Crystal record: LuCr4Cu3O12 (Im-3)

LuCr4Cu3O12 was built from YV4Cu3O12 (Im-3) by replacing Y by Lu, then replacing V by Cr.

How was it computed?
r2SCAN: meta-GGA DFT (our DFT code), gave the structure
PBEsol: plane-wave DFT (our DFT code), relaxed for itself

Computing times, on virtual CPUs of a shared AMD EPYC server
Method | k-points | One run
r2SCAN (our DFT code) | 6×6×6 | 1.9 min on 1 CPU
PBEsol (our DFT code) | 6×6×6 | 78 s on 1 CPU
r2SCAN (our DFT code, second run) | 6×6×6 | 85 s on 1 CPU
HSE06 (VASP) | 3×3×3 | not given
PBEsol+DMFT (w2dynamics) | 8×8×8 | not given
One run is the wall time to compute the 20-atom cell from scratch, at fixed geometry with those k-points, plus any analysis of its bands, orbitals and charges, which differs between methods. DMFT's k-points and times are for primitive cells, which can have fewer atoms, and one run covers its bands and all the iterations of its loop.

r2SCAN tends to overstate a metal's moments. r2SCAN often misses the gap of magnetic compounds like this one. Bulk LuCr4Cu3O12 was computed with parallel spins. At its relaxed geometry under PBEsol, one antiparallel start ends within 15 meV per magnetic atom, so the true order is left open.

What does the calculation predict?
Formation energy (eV/atom): PBEsol gives −1.776
Spin moment per atom (μB): PBEsol gives 0.30
Volume per atom (Å³): PBEsol gives 9.27
Bulk modulus (GPa): PBEsol gives 243

The machine-learned potential SevenNet-0 disagrees on the volume per atom, giving 10.01 Å³. The hybrid HSE06 in our DFT code has no result, as its electronic state failed the program's own checks. The hybrid HISS in our DFT code has no result, as its electronic state failed the program's own checks. Dynamical mean-field theory (PBEsol+DMFT in w2dynamics; U = 5.7 eV and J = 0.7 eV on Cr d; U = 9.4 eV and J = 0.98 eV on Cu d; a static U of 8 eV on O p; no 4f states) describes the paramagnet at 600 K. Such results depend on U and J, and some true Mott insulators stay metals. The paramagnet is a metal whose carriers scatter strongly off the large moments of Cr, so no mass enhancement is given. It has unscreened d moments of up to 2.2 μB.

What is known of its stability?
At 0 K, PBEsol finds no imaginary vibration at the zone centre.

Where are the atoms?
The crystal is cubic (Im-3). Its primitive cell in extended XYZ format, in Å:
20
Lattice="-3.615 3.615 3.615 3.615 -3.615 3.615 3.615 3.615 -3.615" pbc="T T T"
O 5.075 1.284 0
O -1.46 2.331 3.615
O 1.46 2.331 3.615
O 2.155 1.284 0
O 2.331 3.615 -1.46
O 1.284 0 5.075
O 1.284 0 2.155
O 2.331 3.615 1.46
O 0 2.155 1.284
O 3.615 1.46 2.331
O 3.615 -1.46 2.331
O 0 5.075 1.284
Cr -1.808 1.808 1.808
Cr 1.808 1.808 1.808
Cr 1.808 -1.808 1.808
Cr 1.808 1.808 -1.808
Cu 0 0 3.615
Cu 0 3.615 0
Cu 3.615 0 0
Lu 0 0 0